In2BN3 (Cmc21)

This crystal was built from InN (P63mc) by replacing 33.3% of the In by B in an ordered pattern.

The geometry is from PBEsol (Quantum ESPRESSO, 50 Ry cutoff) under symmetry constraints. Single-point runs followed with mBJ (VASP). Values from the machine-learned potential PET-MAD-S 1.6 follow a separate relaxation.

Computing times, on virtual CPUs of a shared server
Method | k-points | One run
PBEsol (Quantum ESPRESSO) | 5×5×5 | 2.5 min on 2 CPUs
mBJ (VASP) | 5×5×5 | not given
PET-MAD-S 1.6 | n/a | under 1 s on 1 CPU
One run is the wall time to compute the 12-atom cell from scratch, at fixed geometry with those k-points, plus any analysis of its bands, orbitals and charges, which differs between methods.

Orthorhombic, Cmc21 (No. 36), with a = 9.710 Å, b = 5.576 Å, c = 5.001 Å
N 8b (0.366, 0.204, 0.421), 4a (0, 0.096, 0.323)
In 8b (0.157, 0.321, 0.490)
B 4a (0, 0.145, 0.995)

In has 4 N at 2.14 to 2.17 Å; B has 4 N at 1.59 to 1.66 Å.

At 0 K, PET-MAD-S 1.6 finds no imaginary vibration in a supercell of 24 atoms. Its PBEsol energy of mixing from InN and BN in the P63mc structure is +206 meV/atom.

Band gap (eV): PBEsol gives 0.97, mBJ gives 1.85
Formation energy (eV/atom): PBEsol gives −0.278, PET-MAD-S 1.6 gives −0.296
Volume per atom (Å³): PBEsol gives 11.28, PET-MAD-S 1.6 gives 11.32
Bulk modulus (GPa): PET-MAD-S 1.6 gives 203
Harmonic-mean electron mass (m_e): PBEsol gives 0.169
Harmonic-mean hole mass (m_e): PBEsol gives 0.79

In PBEsol the gap is indirect; the valence edge is mainly N p; the conduction edge is mainly In s, N s and N p. Local-orbital PBEsol in the program SIESTA disagrees on the formation energy, giving −0.427 eV/atom.